Relaxed structures: Mg2Ag2In

In Mg2Ag2In, one In atom in 6 was replaced by Zn, Ga or Sn. All runs used one cell of 30 atoms, in which the atoms and the lattice relaxed.

Mg2Ag2In (P4/mbm), relaxed in PBEsol:
{"group": "P4/mbm", "cell": {"a": 7.521, "c": 3.436}, "sites": [["Ag", "4h", 0.1349, 0.3651, 0.5], ["In", "2b", 0, 0, 0.5], ["Mg", "4g", 0.1608, 0.6608, 0]]}

Mg2Ag2In (P4/mbm), relaxed in r2SCAN+D3(BJ)-ATM:
{"group": "P4/mbm", "cell": {"a": 7.53, "c": 3.43}, "sites": [["Ag", "4h", 0.1354, 0.3646, 0.5], ["In", "2b", 0, 0, 0.5], ["Mg", "4g", 0.1604, 0.6604, 0]]}

Zn substituting for In in Mg2Ag2In (P4/mbm), 1 in 6, relaxed in r2SCAN:
{"group": "P4/m", "cell": {"a": 7.52, "c": 10.375}, "sites": [["Ag", "4j", 0.1305, 0.3555, 0], ["Ag", "8l", 0.1355, 0.3643, 0.3319], ["In", "1c", 0.5, 0.5, 0], ["In", "2g", 0, 0, 0.3281], ["In", "2h", 0.5, 0.5, 0.3285], ["Mg", "4k", 0.1602, 0.6596, 0.5], ["Mg", "8l", 0.159, 0.6608, 0.1652], ["Zn", "1a", 0, 0, 0]]}

Zn substituting for In in Mg2Ag2In (P4/mbm), 1 in 6, relaxed in PBEsol:
{"group": "P4/m", "cell": {"a": 7.479, "c": 10.316}, "sites": [["Ag", "4j", 0.131, 0.3574, 0], ["Ag", "8l", 0.1356, 0.3654, 0.3318], ["In", "1c", 0.5, 0.5, 0], ["In", "2g", 0, 0, 0.3292], ["In", "2h", 0.5, 0.5, 0.3291], ["Mg", "4k", 0.1601, 0.6609, 0.5], ["Mg", "8l", 0.1587, 0.6626, 0.165], ["Zn", "1a", 0, 0, 0]]}

Zn substituting for In in Mg2Ag2In (P4/mbm), 1 in 6, relaxed in r2SCAN+D3(BJ)-ATM:
{"group": "P4/m", "cell": {"a": 7.489, "c": 10.289}, "sites": [["Ag", "4j", 0.1302, 0.355, 0], ["Ag", "8l", 0.1353, 0.3639, 0.332], ["In", "1c", 0.5, 0.5, 0], ["In", "2g", 0, 0, 0.3274], ["In", "2h", 0.5, 0.5, 0.3292], ["Mg", "4k", 0.1606, 0.6596, 0.5], ["Mg", "8l", 0.1598, 0.6602, 0.1651], ["Zn", "1a", 0, 0, 0]]}

Ga substituting for In in Mg2Ag2In (P4/mbm), 1 in 6, relaxed in r2SCAN:
{"group": "P4/m", "cell": {"a": 7.531, "c": 10.361}, "sites": [["Ag", "4j", 0.133, 0.3599, 0], ["Ag", "8l", 0.1358, 0.365, 0.3329], ["Ga", "1a", 0, 0, 0], ["In", "1c", 0.5, 0.5, 0], ["In", "2g", 0, 0, 0.3294], ["In", "2h", 0.5, 0.5, 0.3327], ["Mg", "4k", 0.1595, 0.6609, 0.5], ["Mg", "8l", 0.1588, 0.662, 0.1657]]}

Ga substituting for In in Mg2Ag2In (P4/mbm), 1 in 6, relaxed in PBEsol:
{"group": "P4/m", "cell": {"a": 7.492, "c": 10.297}, "sites": [["Ag", "4j", 0.133, 0.3609, 0], ["Ag", "8l", 0.1357, 0.3657, 0.3328], ["Ga", "1a", 0, 0, 0], ["In", "1c", 0.5, 0.5, 0], ["In", "2g", 0, 0, 0.3294], ["In", "2h", 0.5, 0.5, 0.333], ["Mg", "4k", 0.1595, 0.6619, 0.5], ["Mg", "8l", 0.159, 0.6628, 0.1658]]}

Ga substituting for In in Mg2Ag2In (P4/mbm), 1 in 6, relaxed in r2SCAN+D3(BJ)-ATM:
{"group": "P4/m", "cell": {"a": 7.498, "c": 10.281}, "sites": [["Ag", "4j", 0.1332, 0.36, 0], ["Ag", "8l", 0.1361, 0.3651, 0.3329], ["Ga", "1a", 0, 0, 0], ["In", "1c", 0.5, 0.5, 0], ["In", "2g", 0, 0, 0.3292], ["In", "2h", 0.5, 0.5, 0.3327], ["Mg", "4k", 0.1594, 0.6614, 0.5], ["Mg", "8l", 0.1588, 0.6624, 0.1657]]}

Sn substituting for In in Mg2Ag2In (P4/mbm), 1 in 6, relaxed in r2SCAN:
{"group": "P4/m", "cell": {"a": 7.608, "c": 10.259}, "sites": [["Ag", "4j", 0.1374, 0.3697, 0], ["Ag", "8l", 0.1352, 0.3659, 0.3342], ["In", "1c", 0.5, 0.5, 0], ["In", "2g", 0, 0, 0.331], ["In", "2h", 0.5, 0.5, 0.3328], ["Mg", "4k", 0.1607, 0.6615, 0.5], ["Mg", "8l", 0.1605, 0.662, 0.1674], ["Sn", "1a", 0, 0, 0]]}

Sn substituting for In in Mg2Ag2In (P4/mbm), 1 in 6, relaxed in PBEsol:
{"group": "P4/m", "cell": {"a": 7.572, "c": 10.184}, "sites": [["Ag", "4j", 0.137, 0.3697, 0], ["Ag", "8l", 0.1349, 0.3665, 0.334], ["In", "1c", 0.5, 0.5, 0], ["In", "2g", 0, 0, 0.3314], ["In", "2h", 0.5, 0.5, 0.3328], ["Mg", "4k", 0.1609, 0.6623, 0.5], ["Mg", "8l", 0.1608, 0.6626, 0.1673], ["Sn", "1a", 0, 0, 0]]}

Sn substituting for In in Mg2Ag2In (P4/mbm), 1 in 6, relaxed in r2SCAN+D3(BJ)-ATM:
{"group": "P4/m", "cell": {"a": 7.571, "c": 10.192}, "sites": [["Ag", "4j", 0.1375, 0.3695, 0], ["Ag", "8l", 0.1353, 0.3658, 0.3341], ["In", "1c", 0.5, 0.5, 0], ["In", "2g", 0, 0, 0.3313], ["In", "2h", 0.5, 0.5, 0.333], ["Mg", "4k", 0.1608, 0.6617, 0.5], ["Mg", "8l", 0.1605, 0.6622, 0.1675], ["Sn", "1a", 0, 0, 0]]}
